Relaxed structures: AgCuSb

In AgCuSb, a fraction x of the Cu atoms was replaced by Au. Every composition used one cell of 12 atoms with 4 of these sites, and the atoms and the lattice relaxed.

AgCuSb (P4/nmm), relaxed in r2SCAN (our DFT code):
{"group": "P4/nmm", "origin": 2, "cell": {"a": 4.203, "c": 6.381}, "sites": [["Ag", "2c", 0.25, 0.25, 0.723], ["Cu", "2a", 0.25, 0.75, 0], ["Sb", "2c", 0.25, 0.25, 0.2756]]}

AgCuSb (P4/nmm), relaxed in PBEsol (our DFT code):
{"group": "P4/nmm", "origin": 2, "cell": {"a": 4.153, "c": 6.322}, "sites": [["Ag", "2c", 0.25, 0.25, 0.7256], ["Cu", "2a", 0.25, 0.75, 0], ["Sb", "2c", 0.25, 0.25, 0.2814]]}

AgCuSb (P4/nmm), relaxed in optB88-vdW (VASP):
{"group": "P4/nmm", "origin": 2, "cell": {"a": 4.237, "c": 6.447}, "sites": [["Ag", "2c", 0.25, 0.25, 0.7252], ["Cu", "2a", 0.25, 0.75, 0], ["Sb", "2c", 0.25, 0.25, 0.2807]]}

AgCuSb (P4/nmm), relaxed in vdW-DF2 (VASP):
{"group": "P4/nmm", "origin": 2, "cell": {"a": 4.428, "c": 6.676}, "sites": [["Ag", "2c", 0.25, 0.25, 0.7257], ["Cu", "2a", 0.25, 0.75, 0], ["Sb", "2c", 0.25, 0.25, 0.2767]]}

AgCuSb (P4/nmm), relaxed in HSE06 (our DFT code):
{"group": "P4/nmm", "origin": 2, "cell": {"a": 4.203, "c": 6.444}, "sites": [["Ag", "2c", 0.25, 0.25, 0.7176], ["Cu", "2a", 0.25, 0.75, 0], ["Sb", "2c", 0.25, 0.25, 0.2761]]}

AgCuSb (P4/nmm), relaxed in HSE12 (our DFT code):
{"group": "P4/nmm", "origin": 2, "cell": {"a": 4.199, "c": 6.444}, "sites": [["Ag", "2c", 0.25, 0.25, 0.7164], ["Cu", "2a", 0.25, 0.75, 0], ["Sb", "2c", 0.25, 0.25, 0.2756]]}

AgCuSb (P4/nmm), relaxed in vdW-DF-cx (SIESTA):
{"group": "P4/nmm", "origin": 2, "cell": {"a": 4.186, "c": 6.412}, "sites": [["Ag", "2c", 0.25, 0.25, 0.7294], ["Cu", "2a", 0.25, 0.75, 0], ["Sb", "2c", 0.25, 0.25, 0.2847]]}

Ag4Cu3AuSb4 (I-42m), relaxed in PBEsol (our DFT code):
{"group": "I-42m", "cell": {"a": 5.947, "c": 12.782}, "sites": [["Ag", "8i", 0.2435, 0.2435, 0.3612], ["Au", "2a", 0, 0, 0], ["Cu", "2b", 0, 0, 0.5], ["Cu", "4c", 0, 0.5, 0], ["Sb", "8i", 0.2421, 0.2421, 0.6426]]}

Ag2CuAuSb2 (P-4m2), relaxed in r2SCAN (our DFT code):
{"group": "P-4m2", "cell": {"a": 4.29, "c": 6.564}, "sites": [["Ag", "2g", 0, 0.5, 0.2859], ["Au", "1a", 0, 0, 0], ["Cu", "1b", 0.5, 0.5, 0], ["Sb", "2g", 0, 0.5, 0.7173]]}

Ag2CuAuSb2 (P-4m2), relaxed in PBEsol (our DFT code):
{"group": "P-4m2", "cell": {"a": 4.228, "c": 6.524}, "sites": [["Ag", "2g", 0, 0.5, 0.2821], ["Au", "1a", 0, 0, 0], ["Cu", "1b", 0.5, 0.5, 0], ["Sb", "2g", 0, 0.5, 0.7102]]}

Ag2CuAuSb2 (P-4m2), relaxed in optB88-vdW (VASP):
{"group": "P-4m2", "cell": {"a": 4.313, "c": 6.647}, "sites": [["Ag", "2g", 0, 0.5, 0.2827], ["Au", "1a", 0, 0, 0], ["Cu", "1b", 0.5, 0.5, 0], ["Sb", "2g", 0, 0.5, 0.7111]]}

Ag2CuAuSb2 (P-4m2), relaxed in vdW-DF2 (VASP):
{"group": "P-4m2", "cell": {"a": 4.528, "c": 6.852}, "sites": [["Ag", "2g", 0, 0.5, 0.284], ["Au", "1a", 0, 0, 0], ["Cu", "1b", 0.5, 0.5, 0], ["Sb", "2g", 0, 0.5, 0.716]]}

Ag2CuAuSb2 (P-4m2), relaxed in HSE06 (our DFT code):
{"group": "P-4m2", "cell": {"a": 4.286, "c": 6.602}, "sites": [["Ag", "2g", 0, 0.5, 0.2901], ["Au", "1a", 0, 0, 0], ["Cu", "1b", 0.5, 0.5, 0], ["Sb", "2g", 0, 0.5, 0.7183]]}

Ag2CuAuSb2 (P-4m2), relaxed in HSE12 (our DFT code):
{"group": "P-4m2", "cell": {"a": 4.282, "c": 6.601}, "sites": [["Ag", "2g", 0, 0.5, 0.2911], ["Au", "1a", 0, 0, 0], ["Cu", "1b", 0.5, 0.5, 0], ["Sb", "2g", 0, 0.5, 0.7191]]}

Ag2CuAuSb2 (P-4m2), relaxed in vdW-DF-cx (SIESTA):
{"group": "P-4m2", "cell": {"a": 4.25, "c": 6.639}, "sites": [["Ag", "2g", 0, 0.5, 0.2783], ["Au", "1a", 0, 0, 0], ["Cu", "1b", 0.5, 0.5, 0], ["Sb", "2g", 0, 0.5, 0.7059]]}

AgAuSb (P4/nmm), relaxed in r2SCAN (our DFT code):
{"group": "P4/nmm", "origin": 2, "cell": {"a": 4.428, "c": 6.553}, "sites": [["Ag", "2c", 0.25, 0.25, 0.7132], ["Au", "2a", 0.25, 0.75, 0], ["Sb", "2c", 0.25, 0.25, 0.2861]]}

AgAuSb (P4/nmm), relaxed in PBEsol (our DFT code):
{"group": "P4/nmm", "origin": 2, "cell": {"a": 4.352, "c": 6.538}, "sites": [["Ag", "2c", 0.25, 0.25, 0.7165], ["Au", "2a", 0.25, 0.75, 0], ["Sb", "2c", 0.25, 0.25, 0.2935]]}

AgAuSb (P4/nmm), relaxed in optB88-vdW (VASP):
{"group": "P4/nmm", "origin": 2, "cell": {"a": 4.439, "c": 6.657}, "sites": [["Ag", "2c", 0.25, 0.25, 0.7156], ["Au", "2a", 0.25, 0.75, 0], ["Sb", "2c", 0.25, 0.25, 0.2926]]}

AgAuSb (P4/nmm), relaxed in HSE06 (our DFT code):
{"group": "P4/nmm", "origin": 2, "cell": {"a": 4.417, "c": 6.581}, "sites": [["Ag", "2c", 0.25, 0.25, 0.7092], ["Au", "2a", 0.25, 0.75, 0], ["Sb", "2c", 0.25, 0.25, 0.2837]]}
